Relaxed structures: Na3AuO

Biaxial strain was applied to Na3AuO in the (001) plane. Positive strain is tensile. Indices refer to the conventional cell of the ordered crystal (Pm-3m). The atoms and the rest of the lattice relaxed, so that the only stress is the imposed one.

Na3AuO (Pm-3m), relaxed in PBEsol (Quantum ESPRESSO):
{"group": "Pm-3m", "cell": {"a": 4.555}, "sites": [["Au", "1a", 0, 0, 0], ["Na", "3c", 0, 0.5, 0.5], ["O", "1b", 0.5, 0.5, 0.5]]}

Na3AuO (Pm-3m), relaxed in PBEsol+D3(BJ) (GPAW):
{"group": "Pm-3m", "cell": {"a": 4.459}, "sites": [["Au", "1a", 0, 0, 0], ["Na", "3c", 0, 0.5, 0.5], ["O", "1b", 0.5, 0.5, 0.5]]}

Na3AuO (Pm-3m), relaxed in BEEF-vdW (VASP):
{"group": "Pm-3m", "cell": {"a": 4.637}, "sites": [["Au", "1a", 0, 0, 0], ["Na", "3c", 0, 0.5, 0.5], ["O", "1b", 0.5, 0.5, 0.5]]}

Na3AuO (Pm-3m), relaxed in WC (SIESTA):
{"group": "Pm-3m", "cell": {"a": 4.541}, "sites": [["Au", "1a", 0, 0, 0], ["Na", "3c", 0, 0.5, 0.5], ["O", "1b", 0.5, 0.5, 0.5]]}

Na3AuO (Pm-3m), +1% biaxial strain in the (001) plane, relaxed in r2SCAN (VASP):
{"group": "P4/mmm", "cell": {"a": 4.579, "c": 4.516}, "sites": [["Au", "1a", 0, 0, 0], ["Na", "1c", 0.5, 0.5, 0], ["Na", "2e", 0, 0.5, 0.5], ["O", "1d", 0.5, 0.5, 0.5]]}

Na3AuO (Pm-3m), +1% biaxial strain in the (001) plane, relaxed in PBEsol (Quantum ESPRESSO):
{"group": "P4/mmm", "cell": {"a": 4.601, "c": 4.534}, "sites": [["Au", "1a", 0, 0, 0], ["Na", "1c", 0.5, 0.5, 0], ["Na", "2e", 0, 0.5, 0.5], ["O", "1d", 0.5, 0.5, 0.5]]}

Na3AuO (Pm-3m), +1% biaxial strain in the (001) plane, relaxed in PBEsol+D3(BJ) (GPAW):
{"group": "P4/mmm", "cell": {"a": 4.503, "c": 4.44}, "sites": [["Au", "1a", 0, 0, 0], ["Na", "1c", 0.5, 0.5, 0], ["Na", "2e", 0, 0.5, 0.5], ["O", "1d", 0.5, 0.5, 0.5]]}

Na3AuO (Pm-3m), +1% biaxial strain in the (001) plane, relaxed in BEEF-vdW (VASP):
{"group": "P4/mmm", "cell": {"a": 4.684, "c": 4.612}, "sites": [["Au", "1a", 0, 0, 0], ["Na", "1c", 0.5, 0.5, 0], ["Na", "2e", 0, 0.5, 0.5], ["O", "1d", 0.5, 0.5, 0.5]]}

Na3AuO (Pm-3m), +1% biaxial strain in the (001) plane, relaxed in WC (SIESTA):
{"group": "P4/mmm", "cell": {"a": 4.587, "c": 4.518}, "sites": [["Au", "1a", 0, 0, 0], ["Na", "1c", 0.5, 0.5, 0], ["Na", "2e", 0, 0.5, 0.5], ["O", "1d", 0.5, 0.5, 0.5]]}

Na3AuO (Pm-3m), +2% biaxial strain in the (001) plane, relaxed in r2SCAN (VASP):
{"group": "P4/mmm", "cell": {"a": 4.624, "c": 4.495}, "sites": [["Au", "1a", 0, 0, 0], ["Na", "1c", 0.5, 0.5, 0], ["Na", "2e", 0, 0.5, 0.5], ["O", "1d", 0.5, 0.5, 0.5]]}

Na3AuO (Pm-3m), +2% biaxial strain in the (001) plane, relaxed in PBEsol (Quantum ESPRESSO):
{"group": "P4/mmm", "cell": {"a": 4.647, "c": 4.513}, "sites": [["Au", "1a", 0, 0, 0], ["Na", "1c", 0.5, 0.5, 0], ["Na", "2e", 0, 0.5, 0.5], ["O", "1d", 0.5, 0.5, 0.5]]}

Na3AuO (Pm-3m), +2% biaxial strain in the (001) plane, relaxed in PBEsol+D3(BJ) (GPAW):
{"group": "P4/mmm", "cell": {"a": 4.548, "c": 4.423}, "sites": [["Au", "1a", 0, 0, 0], ["Na", "1c", 0.5, 0.5, 0], ["Na", "2e", 0, 0.5, 0.5], ["O", "1d", 0.5, 0.5, 0.5]]}

Na3AuO (Pm-3m), +2% biaxial strain in the (001) plane, relaxed in BEEF-vdW (VASP):
{"group": "P4/mmm", "cell": {"a": 4.73, "c": 4.588}, "sites": [["Au", "1a", 0, 0, 0], ["Na", "1c", 0.5, 0.5, 0], ["Na", "2e", 0, 0.5, 0.5], ["O", "1d", 0.5, 0.5, 0.5]]}

Na3AuO (Pm-3m), +2% biaxial strain in the (001) plane, relaxed in WC (SIESTA):
{"group": "P4/mmm", "cell": {"a": 4.632, "c": 4.495}, "sites": [["Au", "1a", 0, 0, 0], ["Na", "1c", 0.5, 0.5, 0], ["Na", "2e", 0, 0.5, 0.5], ["O", "1d", 0.5, 0.5, 0.5]]}

Na3AuO (Pm-3m), +3% biaxial strain in the (001) plane, relaxed in r2SCAN (VASP):
{"group": "P4/mmm", "cell": {"a": 4.67, "c": 4.473}, "sites": [["Au", "1a", 0, 0, 0], ["Na", "1c", 0.5, 0.5, 0], ["Na", "2e", 0, 0.5, 0.5], ["O", "1d", 0.5, 0.5, 0.5]]}

Na3AuO (Pm-3m), +3% biaxial strain in the (001) plane, relaxed in PBEsol (Quantum ESPRESSO):
{"group": "P4/mmm", "cell": {"a": 4.692, "c": 4.494}, "sites": [["Au", "1a", 0, 0, 0], ["Na", "1c", 0.5, 0.5, 0], ["Na", "2e", 0, 0.5, 0.5], ["O", "1d", 0.5, 0.5, 0.5]]}

Na3AuO (Pm-3m), +3% biaxial strain in the (001) plane, relaxed in PBEsol+D3(BJ) (GPAW):
{"group": "P4/mmm", "cell": {"a": 4.593, "c": 4.406}, "sites": [["Au", "1a", 0, 0, 0], ["Na", "1c", 0.5, 0.5, 0], ["Na", "2e", 0, 0.5, 0.5], ["O", "1d", 0.5, 0.5, 0.5]]}

Na3AuO (Pm-3m), +3% biaxial strain in the (001) plane, relaxed in BEEF-vdW (VASP):
{"group": "P4/mmm", "cell": {"a": 4.777, "c": 4.566}, "sites": [["Au", "1a", 0, 0, 0], ["Na", "1c", 0.5, 0.5, 0], ["Na", "2e", 0, 0.5, 0.5], ["O", "1d", 0.5, 0.5, 0.5]]}

Na3AuO (Pm-3m), +3% biaxial strain in the (001) plane, relaxed in WC (SIESTA):
{"group": "P4/mmm", "cell": {"a": 4.678, "c": 4.473}, "sites": [["Au", "1a", 0, 0, 0], ["Na", "1c", 0.5, 0.5, 0], ["Na", "2e", 0, 0.5, 0.5], ["O", "1d", 0.5, 0.5, 0.5]]}

Na3AuO (Pm-3m), +3% biaxial strain in the (001) plane, other dimensions held, relaxed in r2SCAN (VASP):
{"group": "P4/mmm", "cell": {"a": 4.67, "c": 4.534}, "sites": [["Au", "1a", 0, 0, 0], ["Na", "1c", 0.5, 0.5, 0], ["Na", "2e", 0, 0.5, 0.5], ["O", "1d", 0.5, 0.5, 0.5]]}

Na3AuO (Pm-3m), +3% biaxial strain in the (001) plane, other dimensions held, relaxed in PBEsol (Quantum ESPRESSO):
{"group": "P4/mmm", "cell": {"a": 4.692, "c": 4.555}, "sites": [["Au", "1a", 0, 0, 0], ["Na", "1c", 0.5, 0.5, 0], ["Na", "2e", 0, 0.5, 0.5], ["O", "1d", 0.5, 0.5, 0.5]]}

Na3AuO (Pm-3m), +3% biaxial strain in the (001) plane, other dimensions held, relaxed in PBEsol+D3(BJ) (GPAW):
{"group": "P4/mmm", "cell": {"a": 4.593, "c": 4.459}, "sites": [["Au", "1a", 0, 0, 0], ["Na", "1c", 0.5, 0.5, 0], ["Na", "2e", 0, 0.5, 0.5], ["O", "1d", 0.5, 0.5, 0.5]]}

Na3AuO (Pm-3m), +3% biaxial strain in the (001) plane, other dimensions held, relaxed in BEEF-vdW (VASP):
{"group": "P4/mmm", "cell": {"a": 4.777, "c": 4.637}, "sites": [["Au", "1a", 0, 0, 0], ["Na", "1c", 0.5, 0.5, 0], ["Na", "2e", 0, 0.5, 0.5], ["O", "1d", 0.5, 0.5, 0.5]]}

Na3AuO (Pm-3m), +3% biaxial strain in the (001) plane, other dimensions held, relaxed in WC (SIESTA):
{"group": "P4/mmm", "cell": {"a": 4.678, "c": 4.541}, "sites": [["Au", "1a", 0, 0, 0], ["Na", "1c", 0.5, 0.5, 0], ["Na", "2e", 0, 0.5, 0.5], ["O", "1d", 0.5, 0.5, 0.5]]}
